Relaxed structures: HfSiO4

Biaxial strain was applied to HfSiO4 in the (100) plane. Positive strain is tensile. The atoms and the rest of the lattice relaxed, so that the only stress is the imposed one.

HfSiO4 (I41/amd), relaxed in r2SCAN+SOC (our DFT code):
{"group": "I4_1/amd", "origin": 2, "cell": {"a": 6.58, "c": 5.971}, "sites": [["Hf", "4b", 0, 0.25, 0.375], ["O", "16h", 0, 0.0653, 0.6949], ["Si", "4a", 0, 0.25, 0.875]]}

HfSiO4 (I41/amd), -1% biaxial strain in the (100) plane, relaxed in r2SCAN (our DFT code):
{"group": "Imma", "cell": {"a": 6.516, "b": 6.615, "c": 5.912}, "sites": [["Hf", "4e", 0, 0.25, 0.126], ["O", "8h", 0, 0.0652, 0.8054], ["O", "8i", 0.1852, 0.25, 0.445], ["Si", "4e", 0, 0.25, 0.6268]]}

HfSiO4 (I41/amd), -1% biaxial strain in the (100) plane, relaxed in PBEsol (our DFT code):
{"group": "Imma", "cell": {"a": 6.516, "b": 6.616, "c": 5.906}, "sites": [["Hf", "4e", 0, 0.25, 0.126], ["O", "8h", 0, 0.065, 0.8072], ["O", "8i", 0.1854, 0.25, 0.4434], ["Si", "4e", 0, 0.25, 0.6269]]}

HfSiO4 (I41/amd), -1% biaxial strain in the (100) plane, relaxed in LDA (GPAW):
{"group": "Imma", "cell": {"a": 6.467, "b": 6.566, "c": 5.878}, "sites": [["Hf", "4e", 0, 0.25, 0.1262], ["O", "8h", 0, 0.0643, 0.8086], ["O", "8i", 0.1859, 0.25, 0.442], ["Si", "4e", 0, 0.25, 0.627]]}

HfSiO4 (I41/amd), -1% biaxial strain in the (100) plane, relaxed in OFR2 (VASP):
{"group": "Imma", "cell": {"a": 6.492, "b": 6.592, "c": 5.903}, "sites": [["Hf", "4e", 0, 0.25, 0.1261], ["O", "8h", 0, 0.0643, 0.8079], ["O", "8i", 0.186, 0.25, 0.4426], ["Si", "4e", 0, 0.25, 0.6269]]}

HfSiO4 (I41/amd), -1% biaxial strain in the (100) plane, relaxed in r2SCAN+SOC (our DFT code):
{"group": "Imma", "cell": {"a": 6.514, "b": 6.613, "c": 5.912}, "sites": [["Hf", "4e", 0, 0.25, 0.126], ["O", "8h", 0, 0.0652, 0.8054], ["O", "8i", 0.1853, 0.25, 0.445], ["Si", "4e", 0, 0.25, 0.6268]]}

HfSiO4 (I41/amd), -1% biaxial strain in the (100) plane, relaxed in WC (SIESTA):
{"group": "Imma", "cell": {"a": 6.495, "b": 6.595, "c": 5.916}, "sites": [["Hf", "4e", 0, 0.25, 0.126], ["O", "8h", 0, 0.0648, 0.8086], ["O", "8i", 0.1855, 0.25, 0.442], ["Si", "4e", 0, 0.25, 0.6269]]}

HfSiO4 (I41/amd), +1% biaxial strain in the (100) plane, relaxed in r2SCAN (our DFT code):
{"group": "Imma", "cell": {"a": 6.549, "b": 6.648, "c": 6.031}, "sites": [["Hf", "4e", 0, 0.25, 0.126], ["O", "8h", 0, 0.066, 0.8051], ["O", "8i", 0.1846, 0.25, 0.4452], ["Si", "4e", 0, 0.25, 0.6266]]}

HfSiO4 (I41/amd), +1% biaxial strain in the (100) plane, relaxed in PBEsol (our DFT code):
{"group": "Imma", "cell": {"a": 6.549, "b": 6.648, "c": 6.026}, "sites": [["Hf", "4e", 0, 0.25, 0.126], ["O", "8h", 0, 0.0658, 0.8069], ["O", "8i", 0.1847, 0.25, 0.4435], ["Si", "4e", 0, 0.25, 0.6268]]}

HfSiO4 (I41/amd), +1% biaxial strain in the (100) plane, relaxed in LDA (GPAW):
{"group": "Imma", "cell": {"a": 6.498, "b": 6.597, "c": 5.996}, "sites": [["Hf", "4e", 0, 0.25, 0.1262], ["O", "8h", 0, 0.0652, 0.8085], ["O", "8i", 0.1852, 0.25, 0.4421], ["Si", "4e", 0, 0.25, 0.6269]]}

HfSiO4 (I41/amd), +1% biaxial strain in the (100) plane, relaxed in OFR2 (VASP):
{"group": "Imma", "cell": {"a": 6.524, "b": 6.624, "c": 6.022}, "sites": [["Hf", "4e", 0, 0.25, 0.1261], ["O", "8h", 0, 0.0651, 0.8077], ["O", "8i", 0.1853, 0.25, 0.4427], ["Si", "4e", 0, 0.25, 0.6267]]}

HfSiO4 (I41/amd), +1% biaxial strain in the (100) plane, relaxed in r2SCAN+SOC (our DFT code):
{"group": "Imma", "cell": {"a": 6.547, "b": 6.645, "c": 6.031}, "sites": [["Hf", "4e", 0, 0.25, 0.126], ["O", "8h", 0, 0.0659, 0.8051], ["O", "8i", 0.1846, 0.25, 0.4452], ["Si", "4e", 0, 0.25, 0.6266]]}

HfSiO4 (I41/amd), +1% biaxial strain in the (100) plane, relaxed in WC (SIESTA):
{"group": "Imma", "cell": {"a": 6.528, "b": 6.626, "c": 6.036}, "sites": [["Hf", "4e", 0, 0.25, 0.1262], ["O", "8h", 0, 0.0656, 0.8084], ["O", "8i", 0.1849, 0.25, 0.442], ["Si", "4e", 0, 0.25, 0.6268]]}

HfSiO4 (I41/amd), +2% biaxial strain in the (100) plane, relaxed in r2SCAN (our DFT code):
{"group": "Imma", "cell": {"a": 6.517, "b": 6.714, "c": 6.091}, "sites": [["Hf", "4e", 0, 0.25, 0.1269], ["O", "8h", 0, 0.0666, 0.8048], ["O", "8i", 0.1846, 0.25, 0.4456], ["Si", "4e", 0, 0.25, 0.6281]]}

HfSiO4 (I41/amd), +2% biaxial strain in the (100) plane, relaxed in PBEsol (our DFT code):
{"group": "Imma", "cell": {"a": 6.516, "b": 6.714, "c": 6.085}, "sites": [["Hf", "4e", 0, 0.25, 0.127], ["O", "8h", 0, 0.0664, 0.8068], ["O", "8i", 0.1846, 0.25, 0.4439], ["Si", "4e", 0, 0.25, 0.6284]]}

HfSiO4 (I41/amd), +2% biaxial strain in the (100) plane, relaxed in LDA (GPAW):
{"group": "Imma", "cell": {"a": 6.465, "b": 6.663, "c": 6.056}, "sites": [["Hf", "4e", 0, 0.25, 0.1274], ["O", "8h", 0, 0.0658, 0.8084], ["O", "8i", 0.1851, 0.25, 0.4425], ["Si", "4e", 0, 0.25, 0.6286]]}

HfSiO4 (I41/amd), +2% biaxial strain in the (100) plane, relaxed in OFR2 (VASP):
{"group": "Imma", "cell": {"a": 6.491, "b": 6.689, "c": 6.082}, "sites": [["Hf", "4e", 0, 0.25, 0.1272], ["O", "8h", 0, 0.0657, 0.8075], ["O", "8i", 0.1853, 0.25, 0.4431], ["Si", "4e", 0, 0.25, 0.6284]]}

HfSiO4 (I41/amd), +2% biaxial strain in the (100) plane, relaxed in r2SCAN+SOC (our DFT code):
{"group": "Imma", "cell": {"a": 6.514, "b": 6.711, "c": 6.091}, "sites": [["Hf", "4e", 0, 0.25, 0.1269], ["O", "8h", 0, 0.0665, 0.8048], ["O", "8i", 0.1847, 0.25, 0.4456], ["Si", "4e", 0, 0.25, 0.6281]]}

HfSiO4 (I41/amd), +2% biaxial strain in the (100) plane, relaxed in WC (SIESTA):
{"group": "Imma", "cell": {"a": 6.496, "b": 6.692, "c": 6.095}, "sites": [["Hf", "4e", 0, 0.25, 0.127], ["O", "8h", 0, 0.0661, 0.8083], ["O", "8i", 0.1848, 0.25, 0.4424], ["Si", "4e", 0, 0.25, 0.6284]]}

HfSiO4 (I41/amd), +2% biaxial strain in the (100) plane, other dimensions held, relaxed in r2SCAN (our DFT code):
{"group": "Imma", "cell": {"a": 6.582, "b": 6.714, "c": 6.091}, "sites": [["Hf", "4e", 0, 0.25, 0.1261], ["O", "8h", 0, 0.0669, 0.805], ["O", "8i", 0.184, 0.25, 0.4452], ["Si", "4e", 0, 0.25, 0.627]]}

HfSiO4 (I41/amd), +2% biaxial strain in the (100) plane, other dimensions held, relaxed in PBEsol (our DFT code):
{"group": "Imma", "cell": {"a": 6.582, "b": 6.714, "c": 6.085}, "sites": [["Hf", "4e", 0, 0.25, 0.1262], ["O", "8h", 0, 0.0668, 0.807], ["O", "8i", 0.1841, 0.25, 0.4434], ["Si", "4e", 0, 0.25, 0.6271]]}

HfSiO4 (I41/amd), +2% biaxial strain in the (100) plane, other dimensions held, relaxed in LDA (GPAW):
{"group": "Imma", "cell": {"a": 6.532, "b": 6.663, "c": 6.056}, "sites": [["Hf", "4e", 0, 0.25, 0.1264], ["O", "8h", 0, 0.0661, 0.8085], ["O", "8i", 0.1846, 0.25, 0.442], ["Si", "4e", 0, 0.25, 0.6273]]}

HfSiO4 (I41/amd), +2% biaxial strain in the (100) plane, other dimensions held, relaxed in OFR2 (VASP):
{"group": "Imma", "cell": {"a": 6.558, "b": 6.689, "c": 6.082}, "sites": [["Hf", "4e", 0, 0.25, 0.1263], ["O", "8h", 0, 0.066, 0.8077], ["O", "8i", 0.1847, 0.25, 0.4426], ["Si", "4e", 0, 0.25, 0.6271]]}

HfSiO4 (I41/amd), +2% biaxial strain in the (100) plane, other dimensions held, relaxed in r2SCAN+SOC (our DFT code):
{"group": "Imma", "cell": {"a": 6.58, "b": 6.711, "c": 6.091}, "sites": [["Hf", "4e", 0, 0.25, 0.1261], ["O", "8h", 0, 0.0669, 0.805], ["O", "8i", 0.1841, 0.25, 0.4452], ["Si", "4e", 0, 0.25, 0.627]]}

HfSiO4 (I41/amd), +2% biaxial strain in the (100) plane, other dimensions held, relaxed in WC (SIESTA):
{"group": "Imma", "cell": {"a": 6.561, "b": 6.692, "c": 6.095}, "sites": [["Hf", "4e", 0, 0.25, 0.1263], ["O", "8h", 0, 0.0664, 0.8085], ["O", "8i", 0.1843, 0.25, 0.442], ["Si", "4e", 0, 0.25, 0.6272]]}
